Crystal record: Na2InGaTe4 (I-4)

Na2InGaTe4 was built from Na2InGaSe4 (I-4) by replacing Se by Te.

How was it computed?
The geometry is from r2SCAN (our DFT code, 500 eV cutoff) under symmetry constraints. Single-point runs followed with the hybrid HSE06 (our DFT code) and AM05+SOC (VASP). Values from PBEsol (our DFT code) follow a separate relaxation.

Computing times, on virtual CPUs of a shared AMD EPYC server
Method | k-points | One run
r2SCAN (our DFT code) | 5×5×5 | 84 s on 1 CPU
PBEsol (our DFT code) | 5×5×5 | 54 s on 1 CPU
AM05+SOC (VASP) | 5×5×5 | not given
r2SCAN+D3(BJ) (GPAW) | 5×5×5 | not given
HISS (our DFT code) | 3×3×3 | 42 s on 2 CPUs
HSE06 (our DFT code) | 3×3×3 | 42 s on 2 CPUs
One run is the wall time to compute the 8-atom cell from scratch, at fixed geometry with those k-points, plus any analysis of its bands, orbitals and charges, which differs between methods.

Where are the atoms?
The crystal is tetragonal (I-4). Its primitive cell in fractional coordinates:
a, b, c = 7.563, 7.563, 7.563 Å; α, β, γ = 123.3°, 123.3°, 84.37°
Na 0 0 0
Na 0.25 0.75 0.5
Ga 0.75 0.25 0.5
Te 0.4248 0.8926 0.0573
Te 0.1074 0.1647 0.5323
Te 0.8353 0.3675 0.9427
Te 0.6325 0.5752 0.4677
In 0.5 0.5 0

Na has 4 Te at 3.08 to 3.14 Å; In has 4 Te at 2.80 Å; Ga has 4 Te at 2.62 Å.

What does the calculation predict?
Property | Method and value
Band gap (eV) | r2SCAN gives 1.88, HSE06 gives 2.20, PBEsol gives 1.37, AM05+SOC gives 1.24
Formation energy (eV/atom) | r2SCAN gives −0.735, PBEsol gives −0.529
Volume per atom (Å³) | r2SCAN gives 36.14, PBEsol gives 35.29
Mean static permittivity | r2SCAN gives 8.8, PBEsol gives 9.9
Bulk modulus (GPa) | PBEsol gives 20
Harmonic-mean electron mass (m_e) | r2SCAN gives 0.244, PBEsol gives 0.188

In r2SCAN the gap is direct; the valence edge is mainly Te p. AK13 in the program VASP disagrees on the harmonic-mean electron mass, giving 1.508 m_e.

What is known of its stability?
At 0 K, r2SCAN finds no imaginary vibration at the zone centre, though the machine-learned potential PET-OMAD-S finds a vibration that is very soft or unstable.